Relaxed structures: K2Te

A uniaxial stress strained K2Te along [001]. Positive strain is tensile. The atoms and the rest of the lattice relaxed, so that the only stress is the imposed one.

K2Te (Fm-3m), relaxed in r2SCAN (VASP):
{"group": "Fm-3m", "cell": {"a": 8.186}, "sites": [["K", "8c", 0.25, 0.25, 0.25], ["Te", "4a", 0, 0, 0]]}

K2Te (Fm-3m), -1% uniaxial strain along [001], relaxed in r2SCAN (VASP):
{"group": "I4/mmm", "cell": {"a": 5.804, "c": 8.104}, "sites": [["K", "4d", 0, 0.5, 0.25], ["Te", "2a", 0, 0, 0]]}

K2Te (Fm-3m), -1% uniaxial strain along [001], relaxed in PBEsol (GPAW):
{"group": "I4/mmm", "cell": {"a": 5.722, "c": 7.988}, "sites": [["K", "4d", 0, 0.5, 0.25], ["Te", "2a", 0, 0, 0]]}

K2Te (Fm-3m), -1% uniaxial strain along [001], relaxed in WC (SIESTA):
{"group": "I4/mmm", "cell": {"a": 5.756, "c": 8.038}, "sites": [["K", "4d", 0, 0.5, 0.25], ["Te", "2a", 0, 0, 0]]}

K2Te (Fm-3m), +1% uniaxial strain along [001], relaxed in r2SCAN (VASP):
{"group": "I4/mmm", "cell": {"a": 5.772, "c": 8.268}, "sites": [["K", "4d", 0, 0.5, 0.25], ["Te", "2a", 0, 0, 0]]}

K2Te (Fm-3m), +1% uniaxial strain along [001], relaxed in PBEsol (GPAW):
{"group": "I4/mmm", "cell": {"a": 5.689, "c": 8.149}, "sites": [["K", "4d", 0, 0.5, 0.25], ["Te", "2a", 0, 0, 0]]}

K2Te (Fm-3m), +1% uniaxial strain along [001], relaxed in WC (SIESTA):
{"group": "I4/mmm", "cell": {"a": 5.727, "c": 8.2}, "sites": [["K", "4d", 0, 0.5, 0.25], ["Te", "2a", 0, 0, 0]]}

K2Te (Fm-3m), +2% uniaxial strain along [001], relaxed in r2SCAN (VASP):
{"group": "I4/mmm", "cell": {"a": 5.756, "c": 8.35}, "sites": [["K", "4d", 0, 0.5, 0.25], ["Te", "2a", 0, 0, 0]]}

K2Te (Fm-3m), +2% uniaxial strain along [001], relaxed in PBEsol (GPAW):
{"group": "I4/mmm", "cell": {"a": 5.673, "c": 8.23}, "sites": [["K", "4d", 0, 0.5, 0.25], ["Te", "2a", 0, 0, 0]]}

K2Te (Fm-3m), +2% uniaxial strain along [001], relaxed in WC (SIESTA):
{"group": "I4/mmm", "cell": {"a": 5.712, "c": 8.282}, "sites": [["K", "4d", 0, 0.5, 0.25], ["Te", "2a", 0, 0, 0]]}

K2Te (Fm-3m), +2% uniaxial strain along [001], other dimensions held, relaxed in r2SCAN (VASP):
{"group": "I4/mmm", "cell": {"a": 5.788, "c": 8.35}, "sites": [["K", "4d", 0, 0.5, 0.25], ["Te", "2a", 0, 0, 0]]}

K2Te (Fm-3m), +2% uniaxial strain along [001], other dimensions held, relaxed in PBEsol (GPAW):
{"group": "I4/mmm", "cell": {"a": 5.705, "c": 8.23}, "sites": [["K", "4d", 0, 0.5, 0.25], ["Te", "2a", 0, 0, 0]]}

K2Te (Fm-3m), +2% uniaxial strain along [001], other dimensions held, relaxed in WC (SIESTA):
{"group": "I4/mmm", "cell": {"a": 5.741, "c": 8.282}, "sites": [["K", "4d", 0, 0.5, 0.25], ["Te", "2a", 0, 0, 0]]}
